Relaxed structures: BaAgSeF

In BaAgSeF, one Ba atom in 8 was replaced by Rb or Sr. All runs used one cell of 32 atoms, in which the atoms and the lattice relaxed.

BaAgSeF (P4/nmm), relaxed in r2SCAN:
{"group": "P4/nmm", "origin": 2, "cell": {"a": 4.354, "c": 9.485}, "sites": [["Ag", "2a", 0.25, 0.75, 0], ["Ba", "2c", 0.25, 0.25, 0.3411], ["F", "2b", 0.25, 0.75, 0.5], ["Se", "2c", 0.25, 0.25, 0.8184]]}

Rb substituting for Ba in BaAgSeF (P4/nmm), 1 in 8, relaxed in r2SCAN:
{"group": "I4mm", "cell": {"a": 8.722, "c": 19.121}, "sites": [["Ag", "8d", 0, 0.2484, 0.0009], ["Ag", "8d", 0, 0.2489, 0.4989], ["Ba", "2a", 0, 0, 0.6691], ["Ba", "4b", 0, 0.5, 0.1715], ["Ba", "8c", 0.2499, 0.2499, 0.3271], ["F", "8d", 0, 0.2466, 0.7486], ["F", "8d", 0, 0.266, 0.2549], ["Rb", "2a", 0, 0, 0.1735], ["Se", "2a", 0, 0, 0.4094], ["Se", "2a", 0, 0, 0.911], ["Se", "4b", 0, 0.5, 0.4122], ["Se", "8c", 0.2475, 0.2475, 0.587]]}

Rb substituting for Ba in BaAgSeF (P4/nmm), 1 in 8, relaxed in PBEsol:
{"group": "I4mm", "cell": {"a": 8.616, "c": 18.734}, "sites": [["Ag", "8d", 0, 0.2487, 0.4989], ["Ag", "8d", 0, 0.249, 0.0004], ["Ba", "2a", 0, 0, 0.6678], ["Ba", "4b", 0, 0.5, 0.1705], ["Ba", "8c", 0.2499, 0.2499, 0.8284], ["F", "8d", 0, 0.2464, 0.7485], ["F", "8d", 0, 0.266, 0.2552], ["Rb", "2a", 0, 0, 0.1723], ["Se", "2a", 0, 0, 0.4095], ["Se", "2a", 0, 0, 0.9113], ["Se", "4b", 0, 0.5, 0.4122], ["Se", "8c", 0.2479, 0.2479, 0.5869]]}

Rb substituting for Ba in BaAgSeF (P4/nmm), 1 in 8, relaxed in HSE06:
{"group": "I4mm", "cell": {"a": 8.744, "c": 19.221}, "sites": [["Ag", "8d", 0, 0.2489, 0.0009], ["Ag", "8d", 0, 0.2491, 0.4986], ["Ba", "2a", 0, 0, 0.6692], ["Ba", "4b", 0, 0.5, 0.1722], ["Ba", "8c", 0.2498, 0.2498, 0.8268], ["F", "8d", 0, 0.2462, 0.7485], ["F", "8d", 0, 0.2671, 0.2555], ["Rb", "2a", 0, 0, 0.1733], ["Se", "2a", 0, 0, 0.4103], ["Se", "2a", 0, 0, 0.9118], ["Se", "4b", 0, 0.5, 0.4128], ["Se", "8c", 0.2469, 0.2469, 0.5861]]}

Sr substituting for Ba in BaAgSeF (P4/nmm), 1 in 8, relaxed in r2SCAN:
{"group": "I4mm", "cell": {"a": 8.665, "c": 18.932}, "sites": [["Ag", "8d", 0, 0.2481, 0.9998], ["Ag", "8d", 0, 0.252, 0.5015], ["Ba", "2a", 0, 0, 0.6703], ["Ba", "4b", 0, 0.5, 0.1699], ["Ba", "8c", 0.2488, 0.2488, 0.329], ["F", "8d", 0, 0.241, 0.2472], ["F", "8d", 0, 0.2512, 0.7499], ["Se", "2a", 0, 0, 0.4111], ["Se", "2a", 0, 0, 0.9073], ["Se", "4b", 0, 0.5, 0.4084], ["Se", "8c", 0.2473, 0.2473, 0.0922], ["Sr", "2a", 0, 0, 0.1765]]}

Sr substituting for Ba in BaAgSeF (P4/nmm), 1 in 8, relaxed in PBEsol:
{"group": "I4mm", "cell": {"a": 8.566, "c": 18.523}, "sites": [["Ag", "8d", 0, 0.2483, 0.9999], ["Ag", "8d", 0, 0.2518, 0.5013], ["Ba", "2a", 0, 0, 0.6691], ["Ba", "4b", 0, 0.5, 0.1688], ["Ba", "8c", 0.2489, 0.2489, 0.3302], ["F", "8d", 0, 0.2415, 0.2471], ["F", "8d", 0, 0.2512, 0.75], ["Se", "2a", 0, 0, 0.4113], ["Se", "2a", 0, 0, 0.9076], ["Se", "4b", 0, 0.5, 0.4086], ["Se", "8c", 0.2477, 0.2477, 0.0919], ["Sr", "2a", 0, 0, 0.1751]]}

Sr substituting for Ba in BaAgSeF (P4/nmm), 1 in 8, relaxed in HSE06:
{"group": "I4mm", "cell": {"a": 8.685, "c": 18.99}, "sites": [["Ag", "8d", 0, 0.2483, 0], ["Ag", "8d", 0, 0.2515, 0.5013], ["Ba", "2a", 0, 0, 0.6705], ["Ba", "4b", 0, 0.5, 0.1699], ["Ba", "8c", 0.2491, 0.2491, 0.3289], ["F", "8d", 0, 0.2413, 0.2473], ["F", "8d", 0, 0.2514, 0.7499], ["Se", "2a", 0, 0, 0.4112], ["Se", "2a", 0, 0, 0.9081], ["Se", "4b", 0, 0.5, 0.409], ["Se", "8c", 0.2478, 0.2478, 0.0914], ["Sr", "2a", 0, 0, 0.1774]]}
